Relaxed structures: Hf2Zr2N3

Films of Hf2Zr2N3 with (11-20) faces were cut to different thicknesses. Each has the bulk's composition, and bare surfaces. Indices refer to the conventional cell of the ordered crystal (R3m). The in-plane lattice was held at the bulk's, and all atoms relaxed.

The (11-20) surface of Hf2Zr2N3 (R3m), 4.8 Å film, relaxed in PBE:
21
Lattice="10.8128 0 0 -0.9591 5.4946 0 0 0 16.2203" pbc="T T F"
Zr 9.443 0.842 6.499
N 5.436 0.098 6.58
Hf 3.841 1.657 6.58
N 10.206 2.695 6.631
N 2.264 3.143 6.605
Hf 5.879 4.106 6.552
Zr 0.564 4.447 6.602
N 2.8 0.508 8.11
Hf 6.599 1.195 8.11
Zr 1.049 1.941 8.11
N 4.863 2.714 8.11
Zr 8.782 3.462 8.11
Hf 3.31 4.371 8.11
N 9.781 5.434 8.11
N 5.436 0.098 9.64
Hf 3.841 1.657 9.64
N 10.206 2.695 9.589
N 2.264 3.143 9.615
Zr 0.564 4.447 9.619
Zr 9.443 0.842 9.721
Hf 5.879 4.106 9.668

The (11-20) surface of Hf2Zr2N3 (R3m), 6.4 Å film, relaxed in PBE:
28
Lattice="10.8128 0 0 -0.9591 5.4946 0 0 0 17.8304" pbc="T T F"
Zr 9.439 0.839 6.529
Hf 5.924 4.114 6.515
Zr 0.603 4.431 6.548
N 5.426 0.062 6.595
Hf 3.796 1.655 6.617
N 2.276 3.159 6.644
N 10.239 2.705 6.665
N 2.736 0.439 8.01
N 9.748 5.469 8.016
Hf 6.543 1.202 8.095
Zr 1.002 1.958 8.142
N 4.909 2.76 8.053
Zr 8.803 3.481 8.082
Hf 3.363 4.376 8.086
Zr 9.283 0.734 9.749
Hf 3.843 1.629 9.745
Hf 6.063 3.949 9.736
Zr 0.522 4.705 9.688
N 5.389 0.013 9.777
N 10.228 2.722 9.814
N 2.257 3.186 9.82
N 2.755 0.412 11.186
N 4.947 2.809 11.236
Hf 3.317 4.402 11.213
N 9.76 5.453 11.165
Hf 6.403 1.366 11.316
Zr 1.082 1.684 11.282
Zr 8.959 3.586 11.301

The (11-20) surface of Hf2Zr2N3 (R3m), 8.1 Å film, relaxed in PBE:
35
Lattice="10.8128 0 0 -0.9591 5.4946 0 0 0 19.4406" pbc="T T F"
Zr 9.425 0.847 6.5
Hf 5.898 4.106 6.525
N 5.407 0.061 6.603
Hf 3.808 1.642 6.622
Zr 0.582 4.471 6.573
N 10.251 2.705 6.651
N 2.274 3.167 6.657
N 2.735 0.466 8.046
N 9.774 5.46 7.981
Hf 6.592 1.169 8.078
Zr 0.999 1.982 8.107
N 4.905 2.743 8.054
Zr 8.819 3.47 8.116
Hf 3.328 4.365 8.1
N 5.418 0.047 9.72
Zr 9.368 0.695 9.72
Hf 3.89 1.62 9.72
N 10.229 2.723 9.72
N 2.237 3.176 9.72
Hf 6.022 3.947 9.72
Zr 0.501 4.733 9.72
Zr 0.999 1.982 11.333
Zr 8.819 3.47 11.324
Hf 3.328 4.365 11.341
N 2.735 0.466 11.394
Hf 6.592 1.169 11.362
N 4.905 2.743 11.387
N 9.774 5.46 11.46
N 5.407 0.061 12.838
Hf 3.808 1.642 12.819
N 10.251 2.705 12.79
N 2.274 3.167 12.784
Zr 9.425 0.847 12.941
Hf 5.898 4.106 12.915
Zr 0.582 4.471 12.868
